Si5C3Ge2 (I-4m2)

The starting structure is that of SiC (F-43m), with 2/5 of the C replaced by Ge in one ordered arrangement.

How was it computed?
The geometry is from PBEsol (VASP, 520 eV cutoff) under symmetry constraints. Values from the machine-learned potential PET-MAD-S 1.6 follow a separate relaxation.

Computing times, on virtual CPUs of a shared server
Method | k-points | One run
PBEsol (VASP) | 9×9×9 | 2.4 min on 2 CPUs
r2SCAN (VASP) | 9×9×9 | 4.3 min on 8 CPUs
PET-MAD-S 1.6 | n/a | under 1 s on 1 CPU
One run is the wall time to compute the 10-atom cell from scratch, at fixed geometry with those k-points, plus any analysis of its bands, orbitals and charges, which differs between methods.

The density of states is a broadened average over interpolated bands, and can be 20% or more from the value at the Fermi level itself. The formation energy's elemental references include diamond-cubic C.

Where are the atoms?
The crystal is tetragonal (I-4m2). Its primitive cell in POSCAR format:
Si5C3Ge2
1.0
0 -2.3394 2.3394
0 2.3394 2.3394
-12.5786 -2.3394 0
C Si Ge
3 5 2
Direct
0 0 0
0.7908 0.2092 0.4184
0.2092 0.7908 0.5816
0.9606 0.5394 0.0788
0.331 0.169 0.338
0.75 0.75 0.5
0.169 0.331 0.662
0.5394 0.9606 0.9212
0.6043 0.3957 0.7914
0.3957 0.6043 0.2086

What is known of its stability?
At 0 K, local-orbital PBE in the program CP2K finds no imaginary vibration at the zone centre. In PBEsol it is unstable against its elements.

What does the calculation predict?
Property | PBEsol | PET-MAD-S 1.6
Formation energy (eV/atom) | 0.206 | 0.180
Volume per atom (Å³) | 13.77 | 13.80
Bulk modulus (GPa) | n/a | 143
Density of states at E_F (states/eV per atom) | 0.22 | n/a
Highest phonon at Γ (cm⁻¹) | n/a | 739

It has no band gap in PBEsol, and the states at the Fermi level are mainly Ge p and Si p. The tight-binding model GFN1-xTB has no result, as it failed a test of convergence.